Relaxed structures: ZrGeO4

In ZrGeO4, every Zr atom was replaced by Ti or Sn. Each began in the structure of ZrGeO4, and the atoms and the lattice relaxed within its symmetry.

ZrGeO4 (I41/amd), relaxed in PBEsol (VASP):
{"group": "I4_1/amd", "origin": 2, "cell": {"a": 6.707, "c": 6.265}, "sites": [["Ge", "4a", 0, 0.25, 0.875], ["O", "16h", 0, 0.0628, 0.6802], ["Zr", "4b", 0, 0.25, 0.375]]}

ZrGeO4 (I41/amd), relaxed in SCAN+rVV10 (VASP):
{"group": "I4_1/amd", "origin": 2, "cell": {"a": 6.694, "c": 6.282}, "sites": [["Ge", "4a", 0, 0.25, 0.875], ["O", "16h", 0, 0.0625, 0.6823], ["Zr", "4b", 0, 0.25, 0.375]]}

TiGeO4 (I41/amd), relaxed in SCAN+rVV10 (VASP):
{"group": "I4_1/amd", "origin": 2, "cell": {"a": 6.324, "c": 6.259}, "sites": [["Ge", "4a", 0, 0.25, 0.875], ["O", "16h", 0, 0.0546, 0.6795], ["Ti", "4b", 0, 0.25, 0.375]]}

SnGeO4 (I41/amd), relaxed in PBEsol (VASP):
{"group": "I4_1/amd", "origin": 2, "cell": {"a": 6.581, "c": 6.38}, "sites": [["Ge", "4a", 0, 0.25, 0.875], ["O", "16h", 0, 0.0617, 0.6799], ["Sn", "4b", 0, 0.25, 0.375]]}

SnGeO4 (I41/amd), relaxed in SCAN+rVV10 (VASP):
{"group": "I4_1/amd", "origin": 2, "cell": {"a": 6.535, "c": 6.379}, "sites": [["Ge", "4a", 0, 0.25, 0.875], ["O", "16h", 0, 0.0607, 0.6814], ["Sn", "4b", 0, 0.25, 0.375]]}

SnGeO4 (I41/amd), relaxed in r2SCAN (VASP):
{"group": "I4_1/amd", "origin": 2, "cell": {"a": 6.563, "c": 6.381}, "sites": [["Ge", "4a", 0, 0.25, 0.875], ["O", "16h", 0, 0.0606, 0.6817], ["Sn", "4b", 0, 0.25, 0.375]]}

TiGeO4 (I41/amd), held on the lattice of ZrGeO4, relaxed in PBEsol (VASP):
{"group": "I4_1/amd", "origin": 2, "cell": {"a": 6.707, "c": 6.265}, "sites": [["Ge", "4a", 0, 0.25, 0.875], ["O", "16h", 0, 0.0625, 0.672], ["Ti", "4b", 0, 0.25, 0.375]]}

TiGeO4 (I41/amd), held on the lattice of ZrGeO4, relaxed in SCAN+rVV10 (VASP):
{"group": "I4_1/amd", "origin": 2, "cell": {"a": 6.694, "c": 6.282}, "sites": [["Ge", "4a", 0, 0.25, 0.875], ["O", "16h", 0, 0.0612, 0.675], ["Ti", "4b", 0, 0.25, 0.375]]}

TiGeO4 (I41/amd), held on the lattice of ZrGeO4, relaxed in r2SCAN (VASP):
{"group": "I4_1/amd", "origin": 2, "cell": {"a": 6.716, "c": 6.286}, "sites": [["Ge", "4a", 0, 0.25, 0.875], ["O", "16h", 0, 0.0614, 0.6752], ["Ti", "4b", 0, 0.25, 0.375]]}
